Computed properties of IrCr2PO8 (Cmmm)

IrCr2PO8 was derived from IrCr2BiO8 (Cmmm) by replacing Bi by P.

Method
Structure relaxed by r2SCAN in the program VASP. Relaxed separately: PBEsol (VASP) and the machine-learned potential MACE-MPA-0.

Computing times, on virtual CPUs of a shared Intel Xeon server
Method | k-points | One run
r2SCAN (VASP) | 7×7×5 | not given
r2SCAN (GPAW) | 7×7×5 | 7.2 min on 8 CPUs
PBEsol (VASP) | 7×7×5 | not given
MVS (VASP) | 7×7×5 | not given
HSE06 (VASP) | 4×4×3 | not given
MACE-MPA-0 | n/a | under 1 s on 1 CPU
One run is the wall time to compute the 12-atom cell from scratch, at fixed geometry with those k-points, plus any analysis of its bands, orbitals and charges, which differs between methods.

r2SCAN tends to overstate a metal's moments. r2SCAN often misses the gap of magnetic compounds like this one. The formation energy's elemental references include orthorhombic P. The density of states is a broadened average over interpolated bands, and can be 20% or more from the value at the Fermi level itself. The spins were started parallel, and another order may lie lower.

Properties
Property | Method and value
Formation energy (eV/atom) | PBEsol gives −1.740
Spin moment per atom (μB) | PBEsol gives 0.33
Volume per atom (Å³) | PBEsol gives 9.20, MACE-MPA-0 gives 9.84
Bulk modulus (GPa) | MACE-MPA-0 gives 218
Density of states within 0.4 eV of E_F (states/eV per atom) | PBEsol gives 0.29

Stability
At 0 K, MACE-MPA-0 finds no imaginary vibration in a supercell of 48 atoms.

Structure
The crystal is orthorhombic (Cmmm). Its primitive cell in POSCAR format:
IrCr2PO8
1.0
3.0934 -3.1234 0
3.0934 3.1234 0
0 0 5.8079
O Cr Ir P
8 2 1 1
Direct
0.2791 0.2791 0
0.7209 0.7209 0
0.309 0.309 0.5
0.691 0.691 0.5
0.8157 0.1843 0.2192
0.1843 0.8157 0.7808
0.1843 0.8157 0.2192
0.8157 0.1843 0.7808
0.5 0.5 0.2409
0.5 0.5 0.7591
0 0 0.5
0 0 0